Ti5Zn2Ga5 (C2/m)

The starting structure is a calculated one from the Alexandria database (agm005665443).

Method
Our DFT code relaxed the cell in r2SCAN, with our DFT code's soft PAW datasets, plane waves to 500 eV, Gaussian smearing of 0.1 eV. A copy was also relaxed with PBEsol (our DFT code), the machine-learned potential SevenNet-l3i5 and the hybrid HSE06 (our DFT code).

Computing times, on virtual CPUs of a shared AMD EPYC server
Method | k-points | One run
r2SCAN (our DFT code) | 8×8×8 | 95 s on 2 CPUs
r2SCAN (GPAW) | 8×8×8 | not given
PBEsol (our DFT code) | 8×8×8 | 2.2 min on 1 CPU
rMS-RPBEl (VASP) | 8×8×8 | not given
r2SCAN+SOC (our DFT code) | 8×8×8 | 2 min on 6 CPUs
HSE06 (our DFT code) | 8×8×8 | 93 s on 16 CPUs
SevenNet-l3i5 | n/a | under 1 s on 1 CPU
One run is the wall time to compute the 12-atom cell from scratch, at fixed geometry with those k-points, plus any analysis of its bands, orbitals and charges, which differs between methods.

HSE06 tends to make a metal's bands too wide and its moments too large, so a GGA is often nearer to measurement. The density of states is a broadened average over interpolated bands, and can be 20% or more from the value at the Fermi level itself.

Structure
data_Ti5Zn2Ga5
_symmetry_space_group_name_H-M 'C2/m'
_symmetry_Int_Tables_number 12
_cell_length_a 13.647
_cell_length_b 4.082
_cell_length_c 8.51
_cell_angle_alpha 90
_cell_angle_beta 128.08
_cell_angle_gamma 90
loop_
_atom_site_label
_atom_site_fract_x
_atom_site_fract_y
_atom_site_fract_z
Ti1 0 0 0
Ti2 0.0966 0 0.7794
Ti3 0.1769 0 0.5267
Zn1 0.6515 0 0.0397
Ga1 0 0.5 0.5
Ga2 0.2619 0 0.21
Ga3 0.5681 0 0.268

Stability
At 0 K, PBEsol finds no imaginary vibration at the zone centre.

Properties
Property | Method and value
Formation energy (eV/atom) | r2SCAN gives −0.416, PBEsol gives −0.408, SevenNet-l3i5 gives −0.377, HSE06 gives −0.386
Bulk modulus (GPa) | PBEsol gives 123, SevenNet-l3i5 gives 113
Density of states within 0.4 eV of E_F (states/eV per atom) | r2SCAN gives 0.54, PBEsol gives 0.61, HSE06 gives 0.39
Shear modulus (GPa) | PBEsol gives 76, SevenNet-l3i5 gives 35